Relaxed structures: AuSb2

One point defect at a time was put into AuSb2: Sb vacancy; Au-on-Sb antisite; Au vacancy. The perfect cell has 24 atoms. Its lattice was held, and the atoms relaxed.

A neutral Sb vacancy in AuSb2 (Pa-3), 24-atom cell, relaxed in PBE (VASP):
{"group": "R3", "cell": {"a": 9.59, "c": 23.491}, "sites": [["Au", "3a", 0, 0, 0.5004], ["Au", "3a", 0, 0, 0.9985], ["Au", "9b", 0.167, 0.3357, 0.3327], ["Au", "9b", 0.1686, 0.83, 0.8316], ["Sb", "3a", 0, 0, 0.2071], ["Sb", "3a", 0, 0, 0.6874], ["Sb", "3a", 0, 0, 0.8109], ["Sb", "9b", 0.0032, 0.2513, 0.0615], ["Sb", "9b", 0.0055, 0.254, 0.5634], ["Sb", "9b", 0.0076, 0.7492, 0.9371], ["Sb", "9b", 0.0872, 0.6678, 0.1016]]}

A neutral Au-on-Sb antisite in AuSb2 (Pa-3), 24-atom cell, relaxed in PBE (VASP):
{"group": "R3", "cell": {"a": 9.59, "c": 23.491}, "sites": [["Au", "3a", 0, 0, 0.3144], ["Au", "3a", 0, 0, 0.5012], ["Au", "3a", 0, 0, 0.9985], ["Au", "9b", 0.1662, 0.83, 0.832], ["Au", "9b", 0.1679, 0.3383, 0.3334], ["Sb", "3a", 0, 0, 0.1986], ["Sb", "3a", 0, 0, 0.688], ["Sb", "3a", 0, 0, 0.8113], ["Sb", "9b", 0.0008, 0.2496, 0.0618], ["Sb", "9b", 0.0037, 0.748, 0.937], ["Sb", "9b", 0.0042, 0.2537, 0.5632], ["Sb", "9b", 0.0893, 0.6692, 0.102]]}

A neutral Au vacancy in AuSb2 (Pa-3), 24-atom cell, relaxed in PBE (VASP):
{"group": "R-3", "cell": {"a": 9.59, "c": 23.491}, "sites": [["Au", "3a", 0, 0, 0], ["Au", "9d", 0, 0.5, 0.5], ["Au", "9e", 0, 0.5, 0], ["Sb", "6c", 0, 0, 0.1897], ["Sb", "6c", 0, 0, 0.3137], ["Sb", "18f", 0.0069, 0.7643, 0.4469], ["Sb", "18f", 0.0124, 0.2576, 0.064]]}
